Crystal record: Mg3HfMn2N6 (C2/m)

This crystal was derived from Mg3HfTi2N6 (C2/m) by replacing Ti by Mn.

Structure relaxed by r2SCAN in the program VASP. Also run on that structure: the hybrid HSE06 (VASP). Relaxed separately: PBEsol (VASP).

Computing times, on virtual CPUs of a shared Intel Xeon server
Method | k-points | One run
r2SCAN (VASP) | 5×5×5 | not given
PBEsol (VASP) | 5×5×5 | not given
HSE06 (VASP) | 3×3×3 | not given
PBEsol+DMFT (w2dynamics) | 8×8×6 | 17 min on 8 CPUs
One run is the wall time to compute the 12-atom cell from scratch, at fixed geometry with those k-points, plus any analysis of its bands, orbitals and charges, which differs between methods. Semilocal runs correct the energies, forces and stresses of HSE06 (VASP) for a coarse k-mesh, and a single run's time leaves them out. DMFT's k-points and times are for primitive cells, which can have fewer atoms, and one run covers its bands and all the iterations of its loop.

The formation energy's elemental references include antiferromagnetic fcc Mn. The HSE06 k-mesh is coarse, which can put its gap about 0.05 eV off. Bulk Mg3HfMn2N6 was computed with parallel spins. At its relaxed geometry under PBEsol, one antiparallel start ends about 60 meV per magnetic atom lower, so the moment, gap and stability given are not the ground state's.

The crystal is monoclinic (C2/m). Its primitive cell in POSCAR format:
Mg3HfMn2N6
1.0
2.6027 -4.5132 0.0016
2.6027 4.5132 0.0016
-1.7282 0 5.0032
N Mg Mn Hf
6 3 2 1
Direct
0.2287 0.2287 0.733
0.7713 0.7713 0.267
0.9253 0.5761 0.7291
0.0747 0.4239 0.2709
0.4239 0.0747 0.2709
0.5761 0.9253 0.7291
0 0 0
0.6698 0.3302 0
0.3302 0.6698 0
0.8331 0.1669 0.5
0.1669 0.8331 0.5
0.5 0.5 0.5

Property | r2SCAN | HSE06 | PBEsol
Band gap (eV) | 0.78 | 1.53 | 0.00
Formation energy (eV/atom) | −1.145 | n/a | −0.987
Spin moment per atom (μB) | 0.50 | 0.50 | 0.50
Volume per atom (Å³) | 9.80 | n/a | 9.68
Bulk modulus (GPa) | 209 | n/a | 207
Harmonic-mean hole mass (m_e) | 0.85 | 0.64 | n/a

In r2SCAN the valence edge is mainly N p; the conduction edge is mainly Mn d. Dynamical mean-field theory (PBEsol+DMFT in w2dynamics; U = 6.8 eV and J = 0.76 eV on Mn d; a static U of 6 eV on N p) describes the paramagnet at 600 K. Such results depend on U and J, and a gap is typically 0.6 eV off. The paramagnet is an insulator, whose states are 29% Mn d just below the gap and 73% just above. It has a gap of about 1.5 eV and unscreened d moments of up to 3.0 μB.

At 0 K, PBEsol finds no imaginary vibration at the zone centre.